Tetragonal SrRh2B2N from first principles

The starting structure is a calculated one, made by putting other elements into a structure from the Materials Project or the Crystallography Open Database and relaxing it with the learned potential PET-OMat.

The geometry is from r2SCAN (our DFT code, 500 eV cutoff) under symmetry constraints. Values from the hybrid HSE06 (our DFT code) follow a separate relaxation.

Computing times, on virtual CPUs of a shared AMD EPYC server
Method | k-points | One run
r2SCAN (our DFT code) | 11×11×11 | 43 s on 1 CPU
TM (VASP) | 11×11×11 | not given
MS2 (VASP) | 11×11×11 | not given
HSE06 (our DFT code) | 9×9×9 | 31 s on 6 CPUs
PBEsol+DMFT (w2dynamics) | 12×12×12 | not given
One run is the wall time to compute the 6-atom cell from scratch, at fixed geometry with those k-points, plus any analysis of its bands, orbitals and charges, which differs between methods. DMFT's k-points and times are for primitive cells, which can have fewer atoms, and one run covers its bands and all the iterations of its loop.

The plasma energy is the unscreened one, from the bands' slopes on the Fermi surface, which was sampled on a fine grid of its own, and not on the k-mesh. It is not the plasmon's energy, which is shifted by transitions between bands. Among metals that have been measured, Drude fits to optical data mostly come within 10% of such values for simple and noble metals. They are up to about 40% lower for transition metals and their compounds, and lower still for strongly correlated ones. The mean over directions is a root mean square, and can be far from the value in any one direction: here the values in the basal plane and along c differ by a factor of up to 2.5. The resistivity is only the part that phonons cause in a perfect, ordered crystal, by the Boltzmann equation with harmonic phonons and no thermal expansion. In tests, half of 74 compounds measured 1.1 to 2 times r2SCAN's value, or 1.2 to 2.1 times PBEsol's, in part from their defects. A quarter measured more, carbides often several times as much, and a few about a third less than was computed. The mean over directions is the inverse of the mean conductivity, and is near a polycrystal's value. HSE06 tends to make a metal's bands too wide and its moments too large, so a GGA is often nearer to measurement.

The crystal is tetragonal (I4/mmm). Its primitive cell in JSON:
{"lattice_angstrom": [[0.0, -3.8514, 0.0], [-3.8514, 0.0, 0.0], [1.9257, -1.9257, -5.0751]], "species": ["B", "B", "N", "Sr", "Rh", "Rh"], "fractional": [[0.3588, 0.6412, 0.2825], [0.6412, 0.3588, 0.7175], [0.5, 0.5, 0.0], [0.0, 0.0, 0.0], [0.75, 0.75, 0.5], [0.25, 0.25, 0.5]]}

Formation energy (eV/atom): r2SCAN gives −0.862, HSE06 gives −0.861
Volume per atom (Å³): r2SCAN gives 12.55, HSE06 gives 12.40
Resistivity from phonons at 300 K (mean over directions), in μΩ cm: r2SCAN gives 14.5
Drude plasma energy (mean over directions), in eV: r2SCAN gives 4.70

It has no band gap in r2SCAN. It has none in HSE06 either. Dynamical mean-field theory (PBEsol+DMFT in w2dynamics; U = 4.5 eV and J = 0.67 eV on Rh d; a static U of 6 eV on N p) describes the paramagnet at 600 K. Such results depend on U and J, and some true Mott insulators stay metals. The paramagnet is a Fermi liquid. It has a mass enhancement of 1.1 and no large unscreened d moment.

At 0 K, r2SCAN finds no imaginary vibration in a supercell of 384 atoms.